Triclinic Hg3Sb2Cl2 from first principles

This crystal was derived from Hg3Sb2Br2 (P-1) by replacing Br by Cl.

Structure relaxed by rVV10 in our DFT code. Relaxed separately: the hybrid HSE06+D3(BJ) (our DFT code) and r2SCAN+D3(BJ) (VASP).

Computing times, on virtual CPUs of a shared AMD EPYC server
Method | k-points | One run
rVV10 (our DFT code) | 6×4×3 | 49 s on 1 CPU
r2SCAN+D3(BJ) (VASP) | 6×4×3 | not given
HSE06+D3(BJ) (our DFT code) | 4×3×2 | 71 s on 1 CPU
One run is the wall time to compute the 7-atom cell from scratch, at fixed geometry with those k-points, plus any analysis of its bands, orbitals and charges, which differs between methods. Semilocal runs correct the energies, forces and stresses of HSE06+D3(BJ) (our DFT code) for a coarse k-mesh, and a single run's time leaves them out.

Spin-orbit coupling is left out of the properties listed below, though the crystal holds Hg and Sb. HSE06+D3(BJ) (our DFT code): In tests on layered crystals, this functional made a layer's own lattice about 1% too small, and put the layers about 3% too close. The HSE06+D3(BJ) k-mesh is coarse, which can put its gap about 0.1 eV off. The geometry comes from the rVV10 functional, which tends to make lattice constants too large, by up to about 3%.

The crystal is triclinic, P-1 (No. 2), with a = 4.749 Å, b = 6.476 Å, c = 8.548 Å, α = 78.2°, β = 77.2°, γ = 70.3°. Its sites are Cl 2i (0.140, 0.190, 0.622); Sb 2i (0.716, 0.680, 0.007); Hg 1a (0, 0, 0), 2i (0.217, 0.245, 0.322).

Property | Method and value
Band gap (eV) | rVV10 gives 0.09, HSE06+D3(BJ) gives 0.35, r2SCAN+D3(BJ) gives 0.29
Formation energy (eV/atom) | rVV10 gives −0.309, HSE06+D3(BJ) gives −0.319, r2SCAN+D3(BJ) gives −0.355
Volume per atom (Å³) | rVV10 gives 34.12, HSE06+D3(BJ) gives 31.44, r2SCAN+D3(BJ) gives 32.94
Bulk modulus (GPa) | rVV10 gives 16
Harmonic-mean electron mass (m_e) | HSE06+D3(BJ) gives 0.112
Shear modulus (GPa) | rVV10 gives 7

The machine-learned potential MACE-MPA-0+D3(BJ) has no result, as it relaxes the crystal to another structure.

At 0 K, rVV10 finds no imaginary vibration at the zone centre.